Relaxed structures: CsBiCl6

In CsBiCl6, every Cs atom was replaced by Na, K, Rb or Tl. Each began in the structure of CsBiCl6, and the atoms and the lattice relaxed within its symmetry.

CsBiCl6 (R-3m), unstable to distortion according to a learned potential, relaxed in BEEF-vdW (VASP):
{"group": "R-3m", "cell": {"a": 7.264, "c": 19.679}, "sites": [["Bi", "3b", 0, 0, 0.5], ["Cl", "18h", 0.0049, 0.5025, 0.0923], ["Cs", "3a", 0, 0, 0]]}

CsBiCl6 (R-3m), unstable to distortion according to a learned potential, relaxed in WC (SIESTA):
{"group": "R-3m", "cell": {"a": 6.996, "c": 19.002}, "sites": [["Bi", "3b", 0, 0, 0.5], ["Cl", "18h", 0.0079, 0.5039, 0.9115], ["Cs", "3a", 0, 0, 0]]}

NaBiCl6 (R-3m), unstable to distortion according to a learned potential, relaxed in PBEsol (VASP):
{"group": "R-3m", "cell": {"a": 6.892, "c": 18.923}, "sites": [["Bi", "3b", 0, 0, 0.5], ["Cl", "18h", 0.0046, 0.5023, 0.9105], ["Na", "3a", 0, 0, 0]]}

NaBiCl6 (R-3m), unstable to distortion according to a learned potential, relaxed in r2SCAN (VASP):
{"group": "R-3m", "cell": {"a": 6.961, "c": 19.089}, "sites": [["Bi", "3b", 0, 0, 0.5], ["Cl", "18h", 0.0018, 0.5009, 0.9096], ["Na", "3a", 0, 0, 0]]}

NaBiCl6 (R-3m), unstable to distortion according to a learned potential, relaxed in BEEF-vdW (VASP):
{"group": "R-3m", "cell": {"a": 7.101, "c": 19.491}, "sites": [["Bi", "3b", 0, 0, 0.5], ["Cl", "18h", 0.0003, 0.5002, 0.0906], ["Na", "3a", 0, 0, 0]]}

NaBiCl6 (R-3m), unstable to distortion according to a learned potential, relaxed in WC (SIESTA):
{"group": "R-3m", "cell": {"a": 6.847, "c": 18.989}, "sites": [["Bi", "3b", 0, 0, 0.5], ["Cl", "18h", 0.0147, 0.5073, 0.9124], ["Na", "3a", 0, 0, 0]]}

KBiCl6 (R-3m), unstable to distortion according to a learned potential, relaxed in PBEsol (VASP):
{"group": "R-3m", "cell": {"a": 6.942, "c": 18.987}, "sites": [["Bi", "3b", 0, 0, 0.5], ["Cl", "18h", 0.0029, 0.5014, 0.91], ["K", "3a", 0, 0, 0]]}

KBiCl6 (R-3m), unstable to distortion according to a learned potential, relaxed in r2SCAN (VASP):
{"group": "R-3m", "cell": {"a": 6.992, "c": 19.131}, "sites": [["Bi", "3b", 0, 0, 0.5], ["Cl", "18h", 0.0008, 0.5004, 0.9093], ["K", "3a", 0, 0, 0]]}

KBiCl6 (R-3m), unstable to distortion according to a learned potential, relaxed in BEEF-vdW (VASP):
{"group": "R-3m", "cell": {"a": 7.13, "c": 19.514}, "sites": [["Bi", "3b", 0, 0, 0.5], ["Cl", "18h", 0.0011, 0.5006, 0.0909], ["K", "3a", 0, 0, 0]]}

KBiCl6 (R-3m), unstable to distortion according to a learned potential, relaxed in WC (SIESTA):
{"group": "R-3m", "cell": {"a": 6.905, "c": 18.999}, "sites": [["Bi", "3b", 0, 0, 0.5], ["Cl", "18h", 0.0124, 0.5062, 0.9119], ["K", "3a", 0, 0, 0]]}

RbBiCl6 (R-3m), unstable to distortion according to a learned potential, relaxed in PBEsol (VASP):
{"group": "R-3m", "cell": {"a": 6.97, "c": 19.017}, "sites": [["Bi", "3b", 0, 0, 0.5], ["Cl", "18h", 0.002, 0.501, 0.9098], ["Rb", "3a", 0, 0, 0]]}

RbBiCl6 (R-3m), unstable to distortion according to a learned potential, relaxed in r2SCAN (VASP):
{"group": "R-3m", "cell": {"a": 7.019, "c": 19.158}, "sites": [["Bi", "3b", 0, 0, 0.5], ["Cl", "18h", 0, 0.5, 0.0909], ["Rb", "3a", 0, 0, 0]]}

RbBiCl6 (R-3m), unstable to distortion according to a learned potential, relaxed in BEEF-vdW (VASP):
{"group": "R-3m", "cell": {"a": 7.173, "c": 19.561}, "sites": [["Bi", "3b", 0, 0, 0.5], ["Cl", "18h", 0.0023, 0.5011, 0.0913], ["Rb", "3a", 0, 0, 0]]}

RbBiCl6 (R-3m), unstable to distortion according to a learned potential, relaxed in WC (SIESTA):
{"group": "R-3m", "cell": {"a": 6.957, "c": 18.98}, "sites": [["Bi", "3b", 0, 0, 0.5], ["Cl", "18h", 0.009, 0.5045, 0.9119], ["Rb", "3a", 0, 0, 0]]}

TlBiCl6 (R-3m), unstable to distortion according to a learned potential, relaxed in PBEsol (VASP):
{"group": "R-3m", "cell": {"a": 6.873, "c": 18.875}, "sites": [["Bi", "3b", 0, 0, 0.5], ["Cl", "18h", 0.0052, 0.5026, 0.9108], ["Tl", "3a", 0, 0, 0]]}

TlBiCl6 (R-3m), unstable to distortion according to a learned potential, relaxed in r2SCAN (VASP):
{"group": "R-3m", "cell": {"a": 6.947, "c": 19.026}, "sites": [["Bi", "3b", 0, 0, 0.5], ["Cl", "18h", 0.0024, 0.5012, 0.9099], ["Tl", "3a", 0, 0, 0]]}

TlBiCl6 (R-3m), unstable to distortion according to a learned potential, relaxed in BEEF-vdW (VASP):
{"group": "R-3m", "cell": {"a": 7.201, "c": 19.596}, "sites": [["Bi", "3b", 0, 0, 0.5], ["Cl", "18h", 0.003, 0.5015, 0.0917], ["Tl", "3a", 0, 0, 0]]}

TlBiCl6 (R-3m), unstable to distortion according to a learned potential, relaxed in WC (SIESTA):
{"group": "R-3m", "cell": {"a": 6.82, "c": 18.921}, "sites": [["Bi", "3b", 0, 0, 0.5], ["Cl", "18h", 0.0155, 0.5078, 0.913], ["Tl", "3a", 0, 0, 0]]}

RbBiCl6 (R-3m), held on the lattice of CsBiCl6, relaxed in HSE06 (VASP):
{"group": "R-3m", "cell": {"a": 7.186, "c": 19.591}, "sites": [["Bi", "3b", 0, 0, 0.5], ["Cl", "18h", 0.0095, 0.5048, 0.0932], ["Rb", "3a", 0, 0, 0]]}

RbBiCl6 (R-3m), held on the lattice of CsBiCl6, relaxed in PBEsol (VASP):
{"group": "R-3m", "cell": {"a": 7.02, "c": 19.071}, "sites": [["Bi", "3b", 0, 0, 0.5], ["Cl", "18h", 0.0001, 0.5, 0.0905], ["Rb", "3a", 0, 0, 0]]}

RbBiCl6 (R-3m), held on the lattice of CsBiCl6, relaxed in r2SCAN (VASP):
{"group": "R-3m", "cell": {"a": 7.075, "c": 19.223}, "sites": [["Bi", "3b", 0, 0, 0.5], ["Cl", "18h", 0.0022, 0.5011, 0.0912], ["Rb", "3a", 0, 0, 0]]}

RbBiCl6 (R-3m), held on the lattice of CsBiCl6, relaxed in BEEF-vdW (VASP):
{"group": "R-3m", "cell": {"a": 7.263, "c": 19.682}, "sites": [["Bi", "3b", 0, 0, 0.5], ["Cl", "18h", 0.0055, 0.5027, 0.0918], ["Rb", "3a", 0, 0, 0]]}

RbBiCl6 (R-3m), held on the lattice of CsBiCl6, relaxed in WC (SIESTA):
{"group": "R-3m", "cell": {"a": 7.0, "c": 18.992}, "sites": [["Bi", "3b", 0, 0, 0.5], ["Cl", "18h", 0.0078, 0.5039, 0.9117], ["Rb", "3a", 0, 0, 0]]}
